Relaxed structures: Ge

Superlattices of Ge and Si were built with (11-20) interfaces. Each has n planes of Ge and then n of Si, and n was varied. Each stands free: its atoms and lattice relaxed, so the two kinds of layer share one in-plane lattice. The two pure crystals are given unstrained, in the same structure.

SiGe (Pmma), 1 + 1 superlattice, relaxed in PBEsol (GPAW):
{"group": "Pmma", "cell": {"a": 6.459, "b": 3.919, "c": 6.771}, "sites": [["Ge", "4j", 0.0591, 0.5, 0.8278], ["Si", "4i", 0.0667, 0, 0.3388]]}

SiGe (Pbcm), 2 + 2 superlattice, relaxed in PBEsol (GPAW):
{"group": "Pbcm", "cell": {"a": 7.839, "b": 6.768, "c": 6.459}, "sites": [["Ge", "8e", 0.3681, 0.0784, 0.5597], ["Si", "8e", 0.1178, 0.5878, 0.5659]]}
